Relaxed structures: C7H7NO2S4

Hydrostatic pressure was applied to C7H7NO2S4. The atoms and the lattice relaxed at each pressure.

C7H7NO2S4 (P21/c), relaxed in HSE06+D3 (VASP):
{"group": "P2_1/c", "cell": {"a": 6.186, "b": 4.131, "c": 40.104, "beta": 90.53}, "sites": [["C", "4e", 0.0525, 0.6518, 0.213], ["C", "4e", 0.2317, 0.5534, 0.0513], ["C", "4e", 0.2558, 0.6666, 0.2242], ["C", "4e", 0.2604, 0.5573, 0.6667], ["C", "4e", 0.315, 0.0977, 0.5824], ["C", "4e", 0.3156, 0.0988, 0.1385], ["C", "4e", 0.4811, 0.5843, 0.9062], ["H", "4e", 0.0787, 0.041, 0.2735], ["H", "4e", 0.1285, 0.2121, 0.9752], ["H", "4e", 0.1575, 0.6642, 0.4622], ["H", "4e", 0.2619, 0.5753, 0.4996], ["H", "4e", 0.3119, 0.573, 0.2479], ["H", "4e", 0.3509, 0.0413, 0.4185], ["H", "4e", 0.3789, 0.0868, 0.9658], ["N", "4e", 0.2328, 0.0155, 0.9757], ["O", "4e", 0.0379, 0.0087, 0.5434], ["O", "4e", 0.3558, 0.7327, 0.0348], ["S", "4e", 0.0036, 0.1854, 0.8256], ["S", "4e", 0.1313, 0.1885, 0.1065], ["S", "4e", 0.4204, 0.7254, 0.3694], ["S", "4e", 0.4445, 0.6553, 0.6985]]}

C7H7NO2S4 (P21/c), relaxed in r2SCAN+D4 (our DFT code):
{"group": "P2_1/c", "cell": {"a": 6.228, "b": 4.006, "c": 40.429, "beta": 90.48}, "sites": [["C", "4e", 0.0516, 0.6426, 0.2134], ["C", "4e", 0.2385, 0.5489, 0.0513], ["C", "4e", 0.2543, 0.6542, 0.2245], ["C", "4e", 0.2614, 0.5647, 0.667], ["C", "4e", 0.3172, 0.0954, 0.1389], ["C", "4e", 0.3195, 0.0992, 0.5825], ["C", "4e", 0.4776, 0.5855, 0.906], ["H", "4e", 0.08, 0.0337, 0.273], ["H", "4e", 0.1253, 0.2154, 0.9766], ["H", "4e", 0.1566, 0.6638, 0.4621], ["H", "4e", 0.263, 0.5835, 0.4996], ["H", "4e", 0.3093, 0.56, 0.2482], ["H", "4e", 0.3473, 0.0404, 0.4184], ["H", "4e", 0.3751, 0.0968, 0.9664], ["N", "4e", 0.2312, 0.0165, 0.9762], ["O", "4e", 0.0458, 0.0133, 0.5434], ["O", "4e", 0.3642, 0.726, 0.0344], ["S", "4e", 0.0032, 0.1934, 0.8253], ["S", "4e", 0.1334, 0.1873, 0.1069], ["S", "4e", 0.4186, 0.726, 0.3689], ["S", "4e", 0.4451, 0.6707, 0.6986]]}

C7H7NO2S4 (P21/c), at 1 GPa, relaxed in HSE06+D3 (VASP):
{"group": "P2_1/c", "cell": {"a": 6.116, "b": 3.967, "c": 39.79, "beta": 90.25}, "sites": [["C", "4e", 0.055, 0.5945, 0.2141], ["C", "4e", 0.2357, 0.5136, 0.0508], ["C", "4e", 0.2608, 0.6048, 0.2251], ["C", "4e", 0.268, 0.6106, 0.6672], ["C", "4e", 0.3228, 0.1389, 0.582], ["C", "4e", 0.3243, 0.0512, 0.1387], ["C", "4e", 0.4703, 0.6262, 0.9069], ["H", "4e", 0.0788, 0.5156, 0.7721], ["H", "4e", 0.1277, 0.2499, 0.4782], ["H", "4e", 0.1617, 0.6248, 0.4618], ["H", "4e", 0.2626, 0.5656, 0.5002], ["H", "4e", 0.3169, 0.5094, 0.2491], ["H", "4e", 0.3382, 0.0017, 0.4196], ["H", "4e", 0.3835, 0.1367, 0.968], ["N", "4e", 0.2353, 0.05, 0.9771], ["O", "4e", 0.0386, 0.0493, 0.5438], ["O", "4e", 0.3596, 0.6936, 0.0331], ["S", "4e", 0, 0.2375, 0.8249], ["S", "4e", 0.1366, 0.1452, 0.1069], ["S", "4e", 0.4087, 0.6801, 0.3697], ["S", "4e", 0.4535, 0.719, 0.6989]]}

C7H7NO2S4 (P21/c), at 1 GPa, relaxed in rVV10 (our DFT code):
{"group": "P2_1/c", "cell": {"a": 6.131, "b": 3.885, "c": 39.99, "beta": 90.1}, "sites": [["C", "4e", 0.0509, 0.0294, 0.2856], ["C", "4e", 0.2367, 0.5163, 0.9489], ["C", "4e", 0.2575, 0.0347, 0.2744], ["C", "4e", 0.2705, 0.1612, 0.8324], ["C", "4e", 0.3267, 0.6714, 0.918], ["C", "4e", 0.3281, 0.5081, 0.3608], ["C", "4e", 0.4643, 0.1608, 0.5928], ["H", "4e", 0.0853, 0.0834, 0.728], ["H", "4e", 0.1286, 0.727, 0.0189], ["H", "4e", 0.1623, 0.0967, 0.0385], ["H", "4e", 0.2649, 0.0675, 0.9996], ["H", "4e", 0.3122, 0.5671, 0.7505], ["H", "4e", 0.3308, 0.0322, 0.5798], ["H", "4e", 0.3855, 0.6688, 0.5306], ["N", "4e", 0.2371, 0.5696, 0.5218], ["O", "4e", 0.0358, 0.5742, 0.9551], ["O", "4e", 0.3608, 0.1618, 0.4678], ["S", "4e", 0.0027, 0.71, 0.1754], ["S", "4e", 0.1368, 0.6091, 0.3926], ["S", "4e", 0.4014, 0.1433, 0.1305], ["S", "4e", 0.4564, 0.2175, 0.3005]]}

C7H7NO2S4 (P21/c), at 1 GPa, relaxed in r2SCAN+D3(BJ) (our DFT code):
{"group": "P2_1/c", "cell": {"a": 6.139, "b": 3.847, "c": 39.756, "beta": 90.08}, "sites": [["C", "4e", 0.0517, 0.5344, 0.2141], ["C", "4e", 0.2369, 0.0176, 0.5504], ["C", "4e", 0.2572, 0.539, 0.2251], ["C", "4e", 0.2684, 0.66, 0.6672], ["C", "4e", 0.3244, 0.1724, 0.5816], ["C", "4e", 0.3253, 0.0088, 0.1387], ["C", "4e", 0.4683, 0.662, 0.9075], ["H", "4e", 0.0829, 0.5781, 0.7723], ["H", "4e", 0.1309, 0.2269, 0.4812], ["H", "4e", 0.1644, 0.5952, 0.4616], ["H", "4e", 0.2663, 0.5677, 0.5003], ["H", "4e", 0.3115, 0.0636, 0.749], ["H", "4e", 0.3363, 0.5321, 0.9204], ["H", "4e", 0.3854, 0.1697, 0.9696], ["N", "4e", 0.2385, 0.0706, 0.9783], ["O", "4e", 0.0393, 0.0761, 0.5439], ["O", "4e", 0.3615, 0.6596, 0.0319], ["S", "4e", 0.0015, 0.2134, 0.3249], ["S", "4e", 0.1366, 0.1097, 0.1069], ["S", "4e", 0.4072, 0.6427, 0.3699], ["S", "4e", 0.453, 0.7191, 0.1989]]}

C7H7NO2S4 (P21/c), at 1 GPa, relaxed in r2SCAN+D4 (our DFT code):
{"group": "P2_1/c", "cell": {"a": 6.155, "b": 3.844, "c": 39.91, "beta": 90.23}, "sites": [["C", "4e", 0.0528, 0.5489, 0.2141], ["C", "4e", 0.238, 0.0184, 0.5502], ["C", "4e", 0.2582, 0.5529, 0.2251], ["C", "4e", 0.2677, 0.6495, 0.6672], ["C", "4e", 0.3239, 0.1694, 0.5815], ["C", "4e", 0.3241, 0.0172, 0.1387], ["C", "4e", 0.4693, 0.6595, 0.9076], ["H", "4e", 0.0814, 0.5613, 0.7721], ["H", "4e", 0.1321, 0.2324, 0.4825], ["H", "4e", 0.1637, 0.5933, 0.4616], ["H", "4e", 0.2698, 0.5774, 0.5001], ["H", "4e", 0.313, 0.049, 0.7489], ["H", "4e", 0.3373, 0.5335, 0.9206], ["H", "4e", 0.3839, 0.1713, 0.9698], ["N", "4e", 0.2391, 0.0673, 0.9785], ["O", "4e", 0.0407, 0.0741, 0.5435], ["O", "4e", 0.3644, 0.6528, 0.0316], ["S", "4e", 0.0014, 0.2257, 0.3248], ["S", "4e", 0.1357, 0.1181, 0.107], ["S", "4e", 0.4087, 0.6491, 0.3698], ["S", "4e", 0.4528, 0.7303, 0.1988]]}

C7H7NO2S4 (P21/c), at 2 GPa, relaxed in HSE06+D3 (VASP):
{"group": "P2_1/c", "cell": {"a": 6.048, "b": 3.85, "c": 39.551, "beta": 90.01}, "sites": [["C", "4e", 0.0536, 0.0393, 0.2855], ["C", "4e", 0.2354, 0.5122, 0.9489], ["C", "4e", 0.2617, 0.0461, 0.2745], ["C", "4e", 0.2709, 0.1566, 0.8324], ["C", "4e", 0.3255, 0.6695, 0.9179], ["C", "4e", 0.3279, 0.5115, 0.361], ["C", "4e", 0.4646, 0.1592, 0.5928], ["H", "4e", 0.0823, 0.0726, 0.7285], ["H", "4e", 0.1293, 0.7334, 0.0199], ["H", "4e", 0.1656, 0.1075, 0.0383], ["H", "4e", 0.266, 0.0679, 0.9994], ["H", "4e", 0.3172, 0.5528, 0.7503], ["H", "4e", 0.3309, 0.029, 0.5798], ["H", "4e", 0.3881, 0.6621, 0.5307], ["N", "4e", 0.2389, 0.5638, 0.522], ["O", "4e", 0.0341, 0.5683, 0.955], ["O", "4e", 0.3604, 0.1644, 0.4677], ["S", "4e", 0.0007, 0.716, 0.1756], ["S", "4e", 0.1371, 0.6123, 0.3925], ["S", "4e", 0.4023, 0.1425, 0.1302], ["S", "4e", 0.4576, 0.2258, 0.3009]]}

C7H7NO2S4 (P21/c), at 2 GPa, relaxed in rVV10 (our DFT code):
{"group": "P2_1/c", "cell": {"a": 6.064, "b": 3.789, "c": 39.864, "beta": 90.37}, "sites": [["C", "4e", 0.0492, 0.5061, 0.7852], ["C", "4e", 0.2379, 0.5325, 0.9485], ["C", "4e", 0.2579, 0.5049, 0.7741], ["C", "4e", 0.2734, 0.1895, 0.8319], ["C", "4e", 0.3306, 0.6906, 0.9178], ["C", "4e", 0.332, 0.0156, 0.8604], ["C", "4e", 0.4576, 0.182, 0.5926], ["H", "4e", 0.0892, 0.1209, 0.7284], ["H", "4e", 0.1285, 0.7202, 0.0171], ["H", "4e", 0.1625, 0.0878, 0.0384], ["H", "4e", 0.2676, 0.075, 0.9994], ["H", "4e", 0.3123, 0.6122, 0.7502], ["H", "4e", 0.3221, 0.0534, 0.5794], ["H", "4e", 0.3872, 0.6832, 0.5297], ["N", "4e", 0.2382, 0.5746, 0.521], ["O", "4e", 0.033, 0.5823, 0.9538], ["O", "4e", 0.3632, 0.1401, 0.4684], ["S", "4e", 0.0035, 0.6837, 0.1759], ["S", "4e", 0.1381, 0.5909, 0.3918], ["S", "4e", 0.3946, 0.1208, 0.1305], ["S", "4e", 0.4602, 0.1812, 0.3002]]}

C7H7NO2S4 (P21/c), at 2 GPa, relaxed in r2SCAN+D3(BJ) (our DFT code):
{"group": "P2_1/c", "cell": {"a": 6.067, "b": 3.753, "c": 39.593, "beta": 90.21}, "sites": [["C", "4e", 0.0504, 0.5038, 0.7854], ["C", "4e", 0.2385, 0.534, 0.9492], ["C", "4e", 0.2583, 0.5036, 0.7744], ["C", "4e", 0.2714, 0.19, 0.8322], ["C", "4e", 0.3285, 0.6922, 0.9182], ["C", "4e", 0.3293, 0.0163, 0.8608], ["C", "4e", 0.4613, 0.1842, 0.5924], ["H", "4e", 0.0864, 0.1188, 0.7283], ["H", "4e", 0.1313, 0.7213, 0.0168], ["H", "4e", 0.1639, 0.0865, 0.0383], ["H", "4e", 0.2695, 0.0774, 0.9995], ["H", "4e", 0.3126, 0.6123, 0.7506], ["H", "4e", 0.3272, 0.054, 0.5792], ["H", "4e", 0.3871, 0.6833, 0.5296], ["N", "4e", 0.2398, 0.5743, 0.521], ["O", "4e", 0.0369, 0.5844, 0.9549], ["O", "4e", 0.3648, 0.1378, 0.4686], ["S", "4e", 0.0024, 0.685, 0.1758], ["S", "4e", 0.1377, 0.5909, 0.3923], ["S", "4e", 0.4001, 0.1188, 0.1303], ["S", "4e", 0.4573, 0.1803, 0.3007]]}

C7H7NO2S4 (P21/c), at 3 GPa, relaxed in HSE06+D3 (VASP):
{"group": "P2_1/c", "cell": {"a": 5.986, "b": 3.753, "c": 39.476, "beta": 90.18}, "sites": [["C", "4e", 0.0516, 0.5001, 0.7852], ["C", "4e", 0.238, 0.5291, 0.9484], ["C", "4e", 0.2617, 0.0018, 0.2742], ["C", "4e", 0.2736, 0.1876, 0.832], ["C", "4e", 0.3297, 0.6894, 0.9175], ["C", "4e", 0.3319, 0.0139, 0.8605], ["C", "4e", 0.4576, 0.182, 0.5929], ["H", "4e", 0.0864, 0.1141, 0.7287], ["H", "4e", 0.1304, 0.7281, 0.0172], ["H", "4e", 0.1614, 0.0995, 0.0379], ["H", "4e", 0.2715, 0.079, 0.9992], ["H", "4e", 0.3168, 0.603, 0.7502], ["H", "4e", 0.3219, 0.0527, 0.5796], ["H", "4e", 0.3879, 0.6734, 0.5301], ["N", "4e", 0.2396, 0.5663, 0.521], ["O", "4e", 0.0332, 0.577, 0.9539], ["O", "4e", 0.3651, 0.1421, 0.468], ["S", "4e", 0.0016, 0.687, 0.1761], ["S", "4e", 0.1385, 0.5941, 0.3917], ["S", "4e", 0.3955, 0.1178, 0.1305], ["S", "4e", 0.4611, 0.185, 0.3006]]}

C7H7NO2S4 (P21/c), at 3 GPa, relaxed in rVV10 (our DFT code):
{"group": "P2_1/c", "cell": {"a": 6.001, "b": 3.709, "c": 39.883, "beta": 90.47}, "sites": [["C", "4e", 0.0506, 0.5288, 0.7846], ["C", "4e", 0.2394, 0.5422, 0.9479], ["C", "4e", 0.2618, 0.5308, 0.7737], ["C", "4e", 0.2775, 0.2112, 0.8316], ["C", "4e", 0.3344, 0.7038, 0.9174], ["C", "4e", 0.3365, 0.0339, 0.8601], ["C", "4e", 0.451, 0.1977, 0.5927], ["H", "4e", 0.0897, 0.1406, 0.7292], ["H", "4e", 0.1262, 0.7181, 0.0167], ["H", "4e", 0.1624, 0.0919, 0.0379], ["H", "4e", 0.2682, 0.0786, 0.9988], ["H", "4e", 0.3138, 0.0678, 0.5793], ["H", "4e", 0.3166, 0.6374, 0.7498], ["H", "4e", 0.3877, 0.6874, 0.5292], ["N", "4e", 0.2379, 0.5737, 0.5204], ["O", "4e", 0.0306, 0.5823, 0.9524], ["O", "4e", 0.3656, 0.1258, 0.4685], ["S", "4e", 0.0024, 0.663, 0.1765], ["S", "4e", 0.1397, 0.5779, 0.3912], ["S", "4e", 0.3873, 0.1028, 0.1306], ["S", "4e", 0.4666, 0.1525, 0.3002]]}

C7H7NO2S4 (P21/c), at 3 GPa, relaxed in r2SCAN+D3(BJ) (our DFT code):
{"group": "P2_1/c", "cell": {"a": 5.999, "b": 3.677, "c": 39.558, "beta": 90.37}, "sites": [["C", "4e", 0.0507, 0.5283, 0.7849], ["C", "4e", 0.2412, 0.5435, 0.9486], ["C", "4e", 0.261, 0.5306, 0.774], ["C", "4e", 0.275, 0.2117, 0.8319], ["C", "4e", 0.3328, 0.7055, 0.9178], ["C", "4e", 0.3336, 0.0342, 0.8605], ["C", "4e", 0.4541, 0.1991, 0.5925], ["H", "4e", 0.0881, 0.1422, 0.729], ["H", "4e", 0.1282, 0.7216, 0.0157], ["H", "4e", 0.1625, 0.0892, 0.0379], ["H", "4e", 0.2713, 0.0837, 0.999], ["H", "4e", 0.3155, 0.6396, 0.7501], ["H", "4e", 0.3183, 0.0673, 0.5792], ["H", "4e", 0.3864, 0.6887, 0.529], ["N", "4e", 0.2389, 0.5726, 0.5203], ["O", "4e", 0.0358, 0.5846, 0.9537], ["O", "4e", 0.3693, 0.1235, 0.4687], ["S", "4e", 0.002, 0.6635, 0.1763], ["S", "4e", 0.1395, 0.5778, 0.3917], ["S", "4e", 0.3929, 0.1017, 0.1305], ["S", "4e", 0.4627, 0.153, 0.3005]]}

C7H7NO2S4 (P21/c), at 3 GPa, relaxed in r2SCAN+D4 (our DFT code):
{"group": "P2_1/c", "cell": {"a": 5.998, "b": 3.636, "c": 39.978, "beta": 90.07}, "sites": [["C", "4e", 0.0543, 0.5218, 0.7847], ["C", "4e", 0.2558, 0.5541, 0.9487], ["C", "4e", 0.2651, 0.5228, 0.7741], ["C", "4e", 0.2759, 0.21, 0.8318], ["C", "4e", 0.3344, 0.0351, 0.8603], ["C", "4e", 0.3386, 0.7135, 0.9175], ["C", "4e", 0.4484, 0.2124, 0.593], ["H", "4e", 0.084, 0.1327, 0.7293], ["H", "4e", 0.136, 0.0911, 0.0347], ["H", "4e", 0.1414, 0.745, 0.5068], ["H", "4e", 0.2937, 0.1358, 0.9998], ["H", "4e", 0.311, 0.0896, 0.5795], ["H", "4e", 0.3208, 0.6271, 0.7502], ["H", "4e", 0.3693, 0.6786, 0.5292], ["N", "4e", 0.2357, 0.5471, 0.5179], ["O", "4e", 0.0502, 0.575, 0.9549], ["O", "4e", 0.3948, 0.0899, 0.4685], ["S", "4e", 0.0002, 0.6643, 0.1766], ["S", "4e", 0.1415, 0.5815, 0.3914], ["S", "4e", 0.3907, 0.0954, 0.131], ["S", "4e", 0.4656, 0.1567, 0.3007]]}
